Monoclinic In6PSb4As from first principles

In6PSb4As was modelled from In6PAs5 (C222; itself made from InAs by substitution) by replacing 80% of the As by Sb in an ordered pattern.

Structure relaxed by r2SCAN in our DFT code. Also run on that structure: the hybrid HSE06 (VASP). Relaxed separately: PBEsol (our DFT code).

Computing times, on virtual CPUs of a shared Intel Xeon server
Method | k-points | One run
r2SCAN (our DFT code) | 5×5×5 | 4.4 min on 2 CPUs
PBEsol (our DFT code) | 5×5×5 | 2.8 min on 2 CPUs
HSE06 (VASP) | 3×3×3 | not given
One run is the wall time to compute the 12-atom cell from scratch, at fixed geometry with those k-points, plus any analysis of its bands, orbitals and charges, which differs between methods.

Spin-orbit coupling is left out of the properties listed below, though the crystal holds Sb. The formation energy's elemental references include orthorhombic P.

Band gap (eV): r2SCAN gives 0.11, HSE06 gives 0.35, PBEsol gives 0.00
Formation energy (eV/atom): r2SCAN gives −0.271, PBEsol gives −0.100
Volume per atom (Å³): r2SCAN gives 32.27, PBEsol gives 31.77
Bulk modulus (GPa): PBEsol gives 48

The r2SCAN gap is so narrow that the bands may be crossed or inverted.

At 0 K, r2SCAN finds no imaginary vibration at the zone centre. Its r2SCAN energy of mixing from In6PAs5 and In6PSb5 in the C222 structure is +4 meV/atom.

data_In6PSb4As
_symmetry_space_group_name_H-M 'C2'
_symmetry_Int_Tables_number 5
_cell_length_a 6.376
_cell_length_b 19.057
_cell_length_c 6.373
_cell_angle_alpha 90
_cell_angle_beta 90.02
_cell_angle_gamma 90
loop_
_atom_site_label
_atom_site_fract_x
_atom_site_fract_y
_atom_site_fract_z
P1 0 0.4964 0
Sb1 0 0.1685 0
Sb2 0 0.6629 0.5
As1 0 0.3386 0.5
Sb3 0 0 0.5
Sb4 0 0.8336 0
In1 0.2647 0.0776 0.2261
In2 0.2303 0.4185 0.2441
In3 0.2395 0.2538 0.7285